Relaxed structures: Mg2CuAs2O8

One point defect at a time was put into Mg2CuAs2O8: O vacancy (site 1 of 4); Cu-on-As antisite; F interstitial. The perfect cell has 26 atoms. Its lattice was held, and the atoms relaxed.

A neutral O vacancy (site 1 of 4) in Mg2CuAs2O8 (P-1), 26-atom cell, spin-polarized, relaxed in r2SCAN:
25
Lattice="-3.141 4.9664 -0.0017 -1.5409 -2.5699 6.1995 5.4386 2.4168 6.1147" pbc="T T T"
O -2.191 3.579 1.045
O 0.013 2.356 2.111
O 2.538 2.364 3.774
O -2.483 2.196 3.854
O 0.416 0.002 4.037
Mg -1.515 0.441 4.275
Mg 0.024 5.554 4.298
As 2.737 3.869 4.625
As -2.226 3.569 4.794
O -0.562 3.804 5.132
O -1.178 1.372 6.125
Cu 5.379 2.476 6.103
O 0.736 6.26 6.059
Cu 0.44 2.406 6.163
O 2.023 3.43 6.186
O -3.104 3.445 6.251
O 1.361 0.935 7.184
As 3.026 1.124 7.546
As -2.064 1.178 7.578
Mg 2.402 4.307 7.988
Mg 0.403 -0.648 8.106
O 0.481 4.738 8.301
O -1.775 2.545 8.54
O 3.225 2.506 8.493
O 2.923 1.298 11.269

A neutral O vacancy (site 1 of 4) in Mg2CuAs2O8 (P-1), 26-atom cell, spin-polarized, relaxed in PBEsol:
25
Lattice="-3.1395 4.9787 0.0117 -1.5511 -2.5663 6.2193 5.437 2.44 6.1359" pbc="T T T"
O -2.213 3.589 1.045
O -0.002 2.394 2.132
O 2.492 2.437 3.758
O -2.48 2.166 3.877
O 0.512 0.002 4.109
Mg -1.466 0.42 4.301
Mg -0.235 5.608 4.361
As 2.749 3.925 4.646
As -2.204 3.516 4.857
O -0.534 3.786 5.193
O 0.72 6.274 6.045
O -1.181 1.414 6.155
Cu 0.457 2.428 6.208
O 2.048 3.439 6.218
O -3.134 3.442 6.296
O 1.367 0.962 7.187
As -2.092 1.23 7.618
As 3.048 1.151 7.557
Mg 2.418 4.327 8.015
Mg 0.383 -0.591 8.105
O 0.496 4.769 8.332
O 3.266 2.533 8.523
O -1.816 2.606 8.588
O 2.943 1.309 11.298
Cu 3.816 -0.099 12.308

A neutral O vacancy (site 1 of 4) in Mg2CuAs2O8 (P-1), 26-atom cell, spin-polarized, relaxed in HSE06:
25
Lattice="-3.1339 4.9753 0.0002 -1.5922 -2.6067 6.2588 5.418 2.4182 6.1094" pbc="T T T"
O -2.179 3.584 1.043
O 0.041 2.385 2.084
O 2.53 2.358 3.776
O -2.495 2.177 3.886
O 0.359 -0.038 4.1
Mg -1.572 0.4 4.328
Mg -0.048 5.547 4.321
As 2.715 3.857 4.635
As -2.261 3.539 4.84
O -0.604 3.792 5.163
Cu 5.356 2.472 6.096
O 0.704 6.27 6.073
O -1.225 1.373 6.182
Cu 0.409 2.398 6.195
O 2.004 3.414 6.192
O -3.135 3.403 6.292
O 1.338 0.925 7.217
As 2.999 1.123 7.557
As -2.109 1.164 7.628
Mg 2.39 4.307 7.994
Mg 0.377 -0.658 8.146
O 0.474 4.75 8.299
O 3.192 2.496 8.511
O -1.85 2.518 8.607
O 2.849 1.259 11.32

A neutral Cu-on-As antisite in Mg2CuAs2O8 (P-1), 26-atom cell, spin-polarized, relaxed in r2SCAN:
26
Lattice="-3.141 4.9664 -0.0017 -1.5409 -2.5699 6.1995 5.4386 2.4168 6.1147" pbc="T T T"
O -2.22 3.582 1.004
O -0.002 2.327 2.056
O 2.533 2.175 3.77
O -2.446 2.28 3.805
O 0.277 0.038 4.003
Mg 0.424 5.488 4.199
Mg -1.65 0.449 4.268
As -2.239 3.661 4.732
Cu 2.836 3.607 4.773
O -0.592 3.889 5.12
O -1.218 1.355 6.064
O 3.904 1.41 6.102
Cu 0.378 2.415 6.114
Cu -4.657 2.403 6.204
O -3.097 3.4 6.231
O 1.849 3.483 6.298
O 1.329 0.941 7.135
As -2.063 1.153 7.531
As 2.968 1.195 7.552
Mg 0.401 -0.678 8.12
Mg 2.291 4.327 8.066
O 0.396 4.813 8.325
O -1.788 2.505 8.489
O 3.201 2.568 8.483
O 0.859 2.591 10.261
O 3.103 1.185 11.401

A neutral Cu-on-As antisite in Mg2CuAs2O8 (P-1), 26-atom cell, spin-polarized, relaxed in PBEsol (doubtful):
26
Lattice="-3.1395 4.9787 0.0117 -1.5511 -2.5663 6.2193 5.437 2.44 6.1359" pbc="T T T"
O -2.227 3.559 1.025
O 0.025 2.312 2.092
O 2.631 2.204 3.722
O -2.449 2.285 3.818
O 0.312 0.048 4.04
Mg 0.467 5.503 4.224
Mg -1.661 0.436 4.282
Cu 2.836 3.608 4.79
As -2.238 3.653 4.782
O -0.563 3.868 5.205
O -1.215 1.363 6.095
O 3.886 1.426 6.089
Cu -4.657 2.429 6.235
Cu 0.324 2.45 6.198
O -3.073 3.408 6.29
O 1.806 3.46 6.295
O 1.25 1.047 7.14
As 2.935 1.28 7.529
As -2.083 1.134 7.582
Mg 0.406 -0.687 8.136
Mg 2.229 4.379 8.086
O 0.307 4.866 8.311
O -1.789 2.496 8.547
O 3.195 2.638 8.491
O 0.897 2.637 10.331
O 3.087 1.265 11.486

A neutral F interstitial in Mg2CuAs2O8 (P-1), 26-atom cell, spin-polarized, relaxed in r2SCAN:
27
Lattice="-3.141 4.9664 -0.0017 -1.5409 -2.5699 6.1995 5.4386 2.4168 6.1147" pbc="T T T"
O -2.259 3.614 0.864
O -0.482 2.216 1.929
O -0.806 5.18 2.423
O 2.767 2.288 3.758
O -2.492 2.344 3.865
Mg 0.545 5.397 3.96
O 0.277 0.146 4.177
Mg -1.651 0.536 4.327
As 2.944 3.608 4.778
As -2.208 3.723 4.795
O -0.522 3.852 5.094
O 3.96 1.401 6.046
O -1.222 1.426 6.194
Cu -4.634 2.395 6.179
Cu 0.439 2.361 6.164
O 2.047 3.383 6.207
O -3.124 3.458 6.266
O 1.469 0.818 6.998
As 3.071 1.065 7.519
As -2.131 1.26 7.638
Mg 2.548 4.286 8.023
Mg 0.149 -0.501 8.19
O 0.565 4.657 8.198
O 3.204 2.407 8.534
F -0.355 1.372 8.662
O 1.015 2.554 10.421
O 3.087 1.199 11.349

A neutral F interstitial in Mg2CuAs2O8 (P-1), 26-atom cell, spin-polarized, relaxed in PBEsol:
27
Lattice="-3.1395 4.9787 0.0117 -1.5511 -2.5663 6.2193 5.437 2.44 6.1359" pbc="T T T"
O -2.254 3.62 0.861
O -0.49 2.227 1.943
O -0.817 5.2 2.466
O 2.765 2.291 3.765
O -2.5 2.342 3.891
Mg 0.537 5.416 4.007
O 0.277 0.145 4.193
Mg -1.657 0.538 4.352
As 2.942 3.613 4.801
As -2.208 3.726 4.83
O -0.51 3.863 5.138
O 3.953 1.436 6.05
O -1.217 1.448 6.213
Cu -4.638 2.412 6.209
Cu 0.436 2.379 6.184
O 2.032 3.4 6.242
O -3.123 3.469 6.318
O 1.451 0.846 7.004
As 3.064 1.109 7.54
As -2.131 1.29 7.675
Mg 2.549 4.334 8.051
Mg 0.131 -0.492 8.215
O 0.561 4.708 8.24
O 3.197 2.455 8.566
F -0.367 1.391 8.686
O 0.999 2.57 10.454
O 3.083 1.232 11.395

A neutral F interstitial in Mg2CuAs2O8 (P-1), 26-atom cell, spin-polarized, relaxed in HSE06:
27
Lattice="-3.1339 4.9753 0.0002 -1.5922 -2.6067 6.2588 5.418 2.4182 6.1094" pbc="T T T"
O -2.252 3.663 0.853
O -0.514 2.228 1.894
O -0.789 5.189 2.412
O 2.734 2.278 3.776
O -2.496 2.304 3.908
Mg 0.473 5.387 4.015
O 0.241 0.082 4.207
Mg -1.676 0.494 4.369
As 2.908 3.6 4.788
As -2.238 3.678 4.838
O -0.562 3.831 5.132
O 3.94 1.436 6.077
O -1.264 1.418 6.24
Cu 0.417 2.346 6.21
Cu -4.682 2.388 6.237
O 2.035 3.371 6.223
O -3.169 3.432 6.296
O 1.461 0.815 7.042
As 3.057 1.084 7.545
As -2.166 1.238 7.679
Mg 2.566 4.306 8.031
Mg 0.119 -0.539 8.23
O 0.59 4.703 8.209
O 3.159 2.414 8.568
F -0.424 1.303 8.664
O 0.876 2.483 10.478
O 3 1.165 11.389
